Trigonal PdPtTe2 from first principles

The starting structure is that of PdTe (P6_3/mmc), with half of the Pd replaced by Pt in one ordered arrangement.

How was it computed?
VASP relaxed the cell in PBE, with PBE PAW potentials (Pd, Te, Pt), a 500 eV cutoff, Gaussian smearing of 0.1 eV. A copy was also relaxed with the machine-learned potential PET-OMat-S.

Computing times, on virtual CPUs of a shared Intel Xeon (Granite Rapids) server
Method | k-points | One run
PBE (VASP) | 10×10×7 | not given
r2SCAN (our DFT code) | 10×10×7 | 88 s on 1 CPU
HSE03 (our DFT code) | 6×6×4 | 1.9 min on 6 CPUs
PET-OMat-S | n/a | under 1 s on 1 CPU
One run is the wall time to compute the 4-atom cell from scratch, at fixed geometry with those k-points, plus any analysis of its bands, orbitals and charges, which differs between methods.

The density of states is a broadened average over interpolated bands, and can be 20% or more from the value at the Fermi level itself. The Fermi velocity is from interpolated bands, which at times puts it 10 to 20% too low.

Where are the atoms?
The crystal is trigonal (P-3m1). Its primitive cell in extended XYZ format, in Å:
4
Lattice="4.2308 0 0 -2.1154 3.664 0 0 0 5.7298" pbc="T T T"
Pd 0 0 0
Te 0 2.443 1.485
Te 2.115 1.221 4.245
Pt 0 0 2.865

What does the calculation predict?
Property | PBE | PET-OMat-S
Formation energy (eV/atom) | −0.290 | −0.305
Volume per atom (Å³) | 22.21 | 22.19
Bulk modulus (GPa) | n/a | 97
Density of states at E_F (states/eV per atom) | 0.52 | n/a
Mean Fermi velocity (10⁵ m/s) | 5.6 | n/a

It has no band gap in PBE.

What is known of its stability?
At 0 K, PET-OMat-S finds no imaginary vibration in a supercell of 32 atoms.